Relaxed structures: MoSSe

The amount of Cr in strained MoSSe was varied, by putting it in place of one Mo atom (next to 6 S) in cells of 24 and 12 atoms. In each cell the atoms and the lattice normal to the strained plane relaxed.

MoSSe (P-6m2), under -0.75% of biaxial strain in the (0001) plane, relaxed in rev-vdW-DF2 (VASP):
{"group": "P-6m2", "cell": {"a": 3.185, "c": 12.778}, "sites": [["Mo", "1b", 0, 0, 0.5], ["Mo", "1c", "1/3", "2/3", 0], ["S", "2g", 0, 0, 0.1224], ["Se", "2h", "1/3", "2/3", 0.3653]]}

Cr substituting for Mo (next to 6 S) in MoSSe (P-6m2), under -0.75% of biaxial strain in the (0001) plane, 12.5% Cr, relaxed in rev-vdW-DF2 (VASP) (doubtful):
{"group": "P-6m2", "cell": {"a": 6.37, "c": 12.711}, "sites": [["Cr", "1a", 0, 0, 0], ["Mo", "1d", "1/3", "2/3", 0.5], ["Mo", "3j", 0.0013, 0.5006, 0], ["Mo", "3k", 0.3334, 0.1667, 0.5], ["S", "2h", "1/3", "2/3", 0.1235], ["S", "6n", 0.3225, 0.1613, 0.1193], ["Se", "2g", 0, 0, 0.3648], ["Se", "6n", 0.5001, 0.0002, 0.3646]]}
